Relaxed structures: Fe

Films of Fe with (001) faces were cut to different thicknesses. Each has the bulk's composition, and bare surfaces. The in-plane lattice was held at the bulk's, and all atoms relaxed.

The (001) surface of Fe (Im-3m), 4.3 Å film, spin-polarized, relaxed in PBEsol (Quantum ESPRESSO):
3
Lattice="2.794 0 0 0 2.794 0 0 0 15.8776" pbc="T T F"
Fe 1.397 1.397 6.553
Fe 0 0 7.939
Fe 1.397 1.397 9.325

The (001) surface of Fe (Im-3m), 7.2 Å film, spin-polarized, relaxed in PBEsol (Quantum ESPRESSO):
5
Lattice="2.794 0 0 0 2.794 0 0 0 18.7553" pbc="T T F"
Fe 1.397 1.397 6.577
Fe 0 0 7.946
Fe 1.397 1.397 9.378
Fe 0 0 10.81
Fe 1.397 1.397 12.179

The (001) surface of Fe (Im-3m), 10.1 Å film, spin-polarized, relaxed in PBEsol (Quantum ESPRESSO):
7
Lattice="2.794 0 0 0 2.794 0 0 0 21.6329" pbc="T T F"
Fe 1.397 1.397 6.624
Fe 0 0 7.992
Fe 1.397 1.397 9.423
Fe 0 0 10.816
Fe 1.397 1.397 12.21
Fe 0 0 13.641
Fe 1.397 1.397 15.009

The (001) surface of Fe (Im-3m), 12.9 Å film, spin-polarized, relaxed in PBEsol (Quantum ESPRESSO):
9
Lattice="2.794 0 0 0 2.794 0 0 0 24.5106" pbc="T T F"
Fe 1.397 1.397 6.665
Fe 0 0 8.038
Fe 1.397 1.397 9.469
Fe 0 0 10.864
Fe 1.397 1.397 12.255
Fe 0 0 13.646
Fe 1.397 1.397 15.042
Fe 0 0 16.472
Fe 1.397 1.397 17.846
